Orthorhombic TaW3Pt2 from first principles

TaW3Pt2 was modelled from TaW3Ag2 (Cmmm; itself made from W by substitution) by replacing Ag by Cu, then replacing Cu by Pt.

Method
The geometry is from r2SCAN (our DFT code, 500 eV cutoff) under symmetry constraints. Values from the hybrid HSE06 (our DFT code), PBEsol (our DFT code) and optPBE-vdW (VASP) follow a separate relaxation.

Computing times, on virtual CPUs of a shared AMD EPYC server
Method | k-points | One run
r2SCAN (our DFT code) | 14×14×3 | 73 s on 1 CPU
PBEsol (our DFT code) | 14×14×3 | 50 s on 1 CPU
optPBE-vdW (VASP) | 14×14×3 | not given
r2SCAN+rVV10 (our DFT code) | 14×14×3 | 61 s on 1 CPU
HSE06 (our DFT code) | 11×11×3 | 88 s on 4 CPUs
One run is the wall time to compute the 6-atom cell from scratch, at fixed geometry with those k-points, plus any analysis of its bands, orbitals and charges, which differs between methods.

A machine-learned potential finds that this structure, once disturbed, distorts and gains at least 15 meV per atom. HSE06 tends to make a metal's bands too wide and its moments too large, so a GGA is often nearer to measurement. optPBE-vdW is a nonlocal van der Waals functional whose exchange was fitted to molecular dimers. The density of states is a broadened average over interpolated bands, and can be 20% or more from the value at the Fermi level itself.

Structure
{"space_group": "Cmmm (No. 65)", "abc_angstrom": [3.512, 4.195, 12.913], "angles": [90, 90, 90], "sites": [["Pt", "4l", 0, 0.5, 0.1663], ["Ta", "2a", 0, 0, 0], ["W", "4k", 0, 0, 0.3286], ["W", "2c", 0, 0.5, 0.5]]}

Stability
At 0 K, PBEsol finds no imaginary vibration at the zone centre.

Properties
Property | r2SCAN | HSE06 | PBEsol | optPBE-vdW
Formation energy (eV/atom) | −0.180 | −0.204 | −0.186 | −0.166
Volume per atom (Å³) | 15.85 | 15.75 | 15.63 | 16.28
Bulk modulus (GPa) | 298 | 305 | 303 | n/a
Density of states at E_F (states/eV per atom) | 0.51 | 0.41 | 0.57 | 0.60
Shear modulus (GPa) | 91 | n/a | 78 | n/a
Debye temperature from elasticity (K) | 287 | n/a | 266 | n/a

It has no band gap in r2SCAN. It has none in HSE06 either. The machine-learned potential MACE-MPA-0 has no result, as it relaxes the crystal to another structure. The force field EAM has no result, as it relaxes the crystal to another structure.